Relaxed structures: Ca3SiO

The amount of Cd in Ca3SiO was varied, by putting it in place of one Ca atom (11-fold site) in cells of 40 and 10 atoms. In each cell the atoms and the lattice relaxed.

Ca3SiO (Imma), relaxed in r2SCAN+SOC:
{"group": "Imma", "cell": {"a": 6.636, "b": 9.387, "c": 6.658}, "sites": [["Ca", "4e", 0, 0.25, 0.0356], ["Ca", "8g", 0.25, 0.0181, 0.75], ["O", "4a", 0, 0, 0], ["Si", "4e", 0, 0.25, 0.5007]]}

Cd substituting for Ca (11-fold site) in Ca3SiO (Imma), 4.17% Cd, relaxed in r2SCAN:
{"group": "Fmm2", "cell": {"a": 13.213, "b": 18.807, "c": 13.328}, "sites": [["Ca", "4a", 0, 0, 0.3926], ["Ca", "8b", 0.25, 0.25, 0.1462], ["Ca", "8c", 0, 0.2495, 0.3513], ["Ca", "8d", 0.2477, 0, 0.1014], ["Ca", "16e", 0.1221, 0.1087, 0.752], ["Ca", "16e", 0.124, 0.1357, 0.5011], ["Ca", "16e", 0.1248, 0.1368, 0.9977], ["Ca", "16e", 0.1272, 0.1167, 0.2498], ["Cd", "4a", 0, 0, 0.9264], ["O", "8c", 0, 0.124, 0.373], ["O", "8c", 0, 0.1305, 0.874], ["O", "16e", 0.2495, 0.1244, 0.6246], ["Si", "4a", 0, 0, 0.128], ["Si", "4a", 0, 0, 0.617], ["Si", "8b", 0.25, 0.25, 0.3751], ["Si", "8c", 0, 0.2494, 0.1227], ["Si", "8d", 0.2484, 0, 0.8739]]}

Cd substituting for Ca (11-fold site) in Ca3SiO (Imma), 4.17% Cd, relaxed in PBEsol:
{"group": "Fmm2", "cell": {"a": 13.11, "b": 18.66, "c": 13.209}, "sites": [["Ca", "4a", 0, 0, 0.3921], ["Ca", "8b", 0.25, 0.25, 0.1456], ["Ca", "8c", 0, 0.2491, 0.3517], ["Ca", "8d", 0.2473, 0, 0.1017], ["Ca", "16e", 0.122, 0.1088, 0.752], ["Ca", "16e", 0.1243, 0.1354, 0.5008], ["Ca", "16e", 0.1245, 0.1362, 0.9975], ["Ca", "16e", 0.127, 0.1166, 0.2495], ["Cd", "4a", 0, 0, 0.9237], ["O", "8c", 0, 0.1239, 0.3732], ["O", "8c", 0, 0.1316, 0.8738], ["O", "16e", 0.2495, 0.1244, 0.6247], ["Si", "4a", 0, 0, 0.1285], ["Si", "4a", 0, 0, 0.6183], ["Si", "8b", 0.25, 0.25, 0.3761], ["Si", "8c", 0, 0.2494, 0.1235], ["Si", "8d", 0.249, 0, 0.874]]}

Cd substituting for Ca (11-fold site) in Ca3SiO (Imma), 4.17% Cd, relaxed in r2SCAN+SOC:
{"group": "Fmm2", "cell": {"a": 13.213, "b": 18.807, "c": 13.327}, "sites": [["Ca", "4a", 0, 0, 0.3926], ["Ca", "8b", 0.25, 0.25, 0.1462], ["Ca", "8c", 0, 0.2495, 0.3513], ["Ca", "8d", 0.2477, 0, 0.1014], ["Ca", "16e", 0.1221, 0.1087, 0.7521], ["Ca", "16e", 0.124, 0.1357, 0.5011], ["Ca", "16e", 0.1248, 0.1368, 0.9977], ["Ca", "16e", 0.1272, 0.1167, 0.2498], ["Cd", "4a", 0, 0, 0.9265], ["O", "8c", 0, 0.124, 0.3729], ["O", "8c", 0, 0.1305, 0.874], ["O", "16e", 0.2495, 0.1244, 0.6246], ["Si", "4a", 0, 0, 0.128], ["Si", "4a", 0, 0, 0.617], ["Si", "8b", 0.25, 0.25, 0.3751], ["Si", "8c", 0, 0.2494, 0.1227], ["Si", "8d", 0.2484, 0, 0.8739]]}

Cd substituting for Ca (11-fold site) in Ca3SiO (Imma), 4.17% Cd, relaxed in HSE06:
{"group": "Fmm2", "cell": {"a": 13.228, "b": 18.842, "c": 13.336}, "sites": [["Ca", "4a", 0, 0, 0.3925], ["Ca", "8b", 0.25, 0.25, 0.1456], ["Ca", "8c", 0, 0.2495, 0.3525], ["Ca", "8d", 0.2475, 0, 0.1027], ["Ca", "16e", 0.1219, 0.1093, 0.7517], ["Ca", "16e", 0.1243, 0.1354, 0.5009], ["Ca", "16e", 0.1249, 0.1368, 0.9974], ["Ca", "16e", 0.127, 0.1172, 0.2495], ["Cd", "4a", 0, 0, 0.9252], ["O", "8c", 0, 0.1238, 0.3729], ["O", "8c", 0, 0.1305, 0.874], ["O", "16e", 0.2497, 0.1244, 0.6245], ["Si", "4a", 0, 0, 0.1278], ["Si", "4a", 0, 0, 0.6177], ["Si", "8b", 0.25, 0.25, 0.3755], ["Si", "8c", 0, 0.2495, 0.1234], ["Si", "8d", 0.2475, 0, 0.8735]]}

Cd substituting for Ca (11-fold site) in Ca3SiO (Imma), 16.7% Cd, relaxed in r2SCAN:
10
Lattice="-6.6096 0 0.0013 -3.304 4.755 -3.3041 -3.304 -4.755 -3.3041" pbc="T T T"
Ca -8.289 0.005 -4.951
Ca -4.978 -0.426 -4.945
Ca -3.612 2.383 -3.579
Si -6.773 -2.373 -3.405
Si -6.744 2.383 -3.435
O -3.379 0.125 -3.346
O -3.379 4.64 -3.346
Cd -2.684 -2.373 -2.65
Ca -4.986 0.005 -1.647
Ca -1.674 0.436 -1.641

Cd substituting for Ca (11-fold site) in Ca3SiO (Imma), 16.7% Cd, relaxed in PBEsol:
10
Lattice="-6.5483 0 0.0193 -3.2644 4.719 -3.2645 -3.2644 -4.719 -3.2645" pbc="T T T"
Ca -4.916 -0.425 -4.883
Ca -8.194 0.005 -4.878
Ca -3.574 2.364 -3.541
Si -6.697 -2.355 -3.352
Si -6.669 2.364 -3.38
O -3.334 0.131 -3.301
O -3.334 4.598 -3.301
Cd -2.678 -2.355 -2.645
Ca -4.93 0.005 -1.613
Ca -1.651 0.435 -1.619

Cd substituting for Ca (11-fold site) in Ca3SiO (Imma), 16.7% Cd, relaxed in r2SCAN+SOC:
10
Lattice="-6.6094 0 0.0006 -3.3043 4.7553 -3.3044 -3.3043 -4.7553 -3.3044" pbc="T T T"
Ca -8.29 0.005 -4.952
Ca -4.978 -0.427 -4.945
Ca -3.612 2.383 -3.579
Si -6.774 -2.373 -3.406
Si -6.744 2.383 -3.436
O -3.38 0.126 -3.347
O -3.38 4.64 -3.347
Cd -2.682 -2.373 -2.649
Ca -4.986 0.005 -1.647
Ca -1.674 0.437 -1.641

Cd substituting for Ca (11-fold site) in Ca3SiO (Imma), 16.7% Cd, relaxed in HSE06:
10
Lattice="-6.6176 0 -0.008 -3.3126 4.7711 -3.3128 -3.3126 -4.7711 -3.3128" pbc="T T T"
Ca -4.99 -0.423 -4.957
Ca -8.307 0.005 -4.969
Ca -3.615 2.391 -3.582
Si -6.787 -2.381 -3.416
O -3.39 0.13 -3.357
Si -6.754 2.391 -3.449
O -3.39 4.651 -3.357
Cd -2.696 -2.381 -2.663
Ca -4.994 0.005 -1.656
Ca -1.677 0.433 -1.644
